Relaxed structures: HfPd2In

One point defect at a time was put into HfPd2In: Pd vacancy; Hf-on-Pd antisite; In-on-Pd antisite. The perfect cell has 32 atoms. Its lattice was held, and the atoms relaxed.

A neutral Pd vacancy in HfPd2In (P4/mmm), 32-atom cell, relaxed in r2SCAN:
{"group": "I4mm", "cell": {"a": 9.522, "c": 12.78}, "sites": [["Hf", "8d", 0, 0.2478, 0.2501], ["Hf", "8d", 0, 0.2509, 0.7494], ["In", "8d", 0, 0.2454, 0.0026], ["In", "8d", 0, 0.2502, 0.4995], ["Pd", "2a", 0, 0, 0.3567], ["Pd", "2a", 0, 0, 0.6363], ["Pd", "2a", 0, 0, 0.8625], ["Pd", "4b", 0, 0.5, 0.1354], ["Pd", "4b", 0, 0.5, 0.3634], ["Pd", "8c", 0.2452, 0.2452, 0.136], ["Pd", "8c", 0.2467, 0.2467, 0.8652]]}

A neutral Pd vacancy in HfPd2In (P4/mmm), 32-atom cell, relaxed in PBEsol:
{"group": "I4mm", "cell": {"a": 9.471, "c": 12.653}, "sites": [["Hf", "8d", 0, 0.2474, 0.2499], ["Hf", "8d", 0, 0.2509, 0.7495], ["In", "8d", 0, 0.245, 0.0027], ["In", "8d", 0, 0.2508, 0.4995], ["Pd", "2a", 0, 0, 0.3592], ["Pd", "2a", 0, 0, 0.6351], ["Pd", "2a", 0, 0, 0.8623], ["Pd", "4b", 0, 0.5, 0.135], ["Pd", "4b", 0, 0.5, 0.3636], ["Pd", "8c", 0.2464, 0.2464, 0.1356], ["Pd", "8c", 0.2473, 0.2473, 0.8655]]}

A neutral In-on-Pd antisite in HfPd2In (P4/mmm), 32-atom cell, relaxed in r2SCAN:
{"group": "I4mm", "cell": {"a": 9.522, "c": 12.78}, "sites": [["Hf", "8d", 0, 0.2483, 0.7507], ["Hf", "8d", 0, 0.2522, 0.2529], ["In", "2a", 0, 0, 0.1079], ["In", "8d", 0, 0.2462, 0.5021], ["In", "8d", 0, 0.2695, 0.9964], ["Pd", "2a", 0, 0, 0.3614], ["Pd", "2a", 0, 0, 0.6409], ["Pd", "2a", 0, 0, 0.8719], ["Pd", "4b", 0, 0.5, 0.1384], ["Pd", "4b", 0, 0.5, 0.3598], ["Pd", "8c", 0.2485, 0.2485, 0.1386], ["Pd", "8c", 0.2495, 0.2495, 0.3647]]}

A neutral In-on-Pd antisite in HfPd2In (P4/mmm), 32-atom cell, relaxed in PBEsol:
{"group": "I4mm", "cell": {"a": 9.471, "c": 12.653}, "sites": [["Hf", "8d", 0, 0.2483, 0.7506], ["Hf", "8d", 0, 0.252, 0.253], ["In", "2a", 0, 0, 0.1088], ["In", "8d", 0, 0.2467, 0.502], ["In", "8d", 0, 0.2688, 0.9965], ["Pd", "2a", 0, 0, 0.363], ["Pd", "2a", 0, 0, 0.64], ["Pd", "2a", 0, 0, 0.8718], ["Pd", "4b", 0, 0.5, 0.1381], ["Pd", "4b", 0, 0.5, 0.3601], ["Pd", "8c", 0.2486, 0.2486, 0.1378], ["Pd", "8c", 0.2496, 0.2496, 0.3651]]}

A neutral In-on-Pd antisite in HfPd2In (P4/mmm), 32-atom cell, relaxed in r2SCAN+SOC:
{"group": "I4mm", "cell": {"a": 9.519, "c": 12.769}, "sites": [["Hf", "8d", 0, 0.2484, 0.7507], ["Hf", "8d", 0, 0.2522, 0.2529], ["In", "2a", 0, 0, 0.108], ["In", "8d", 0, 0.2462, 0.5021], ["In", "8d", 0, 0.2694, 0.9964], ["Pd", "2a", 0, 0, 0.3614], ["Pd", "2a", 0, 0, 0.6409], ["Pd", "2a", 0, 0, 0.8718], ["Pd", "4b", 0, 0.5, 0.1384], ["Pd", "4b", 0, 0.5, 0.3599], ["Pd", "8c", 0.2486, 0.2486, 0.1385], ["Pd", "8c", 0.2495, 0.2495, 0.3647]]}
